Relaxed structures: Sr6CN2Te

Hydrostatic pressure was applied to Sr6CN2Te. The atoms and the lattice relaxed at each pressure.

Sr6CN2Te (P4/mmm), at 1.5 GPa, relaxed in PBEsol (GPAW):
{"group": "P4/mmm", "cell": {"a": 4.959, "c": 9.997}, "sites": [["C", "1a", 0, 0, 0], ["N", "2h", 0.5, 0.5, 0.252], ["Sr", "1c", 0.5, 0.5, 0], ["Sr", "1d", 0.5, 0.5, 0.5], ["Sr", "4i", 0, 0.5, 0.2186], ["Te", "1b", 0, 0, 0.5]]}

Sr6CN2Te (P4/mmm), at 3 GPa, relaxed in PBEsol (GPAW):
{"group": "P4/mmm", "cell": {"a": 4.914, "c": 9.917}, "sites": [["C", "1a", 0, 0, 0], ["N", "2h", 0.5, 0.5, 0.2525], ["Sr", "1c", 0.5, 0.5, 0], ["Sr", "1d", 0.5, 0.5, 0.5], ["Sr", "4i", 0, 0.5, 0.2183], ["Te", "1b", 0, 0, 0.5]]}

Sr6CN2Te (P4/mmm), at 6 GPa, relaxed in PBEsol (GPAW):
{"group": "P4/mmm", "cell": {"a": 4.836, "c": 9.782}, "sites": [["C", "1a", 0, 0, 0], ["N", "2h", 0.5, 0.5, 0.2534], ["Sr", "1c", 0.5, 0.5, 0], ["Sr", "1d", 0.5, 0.5, 0.5], ["Sr", "4i", 0, 0.5, 0.2175], ["Te", "1b", 0, 0, 0.5]]}
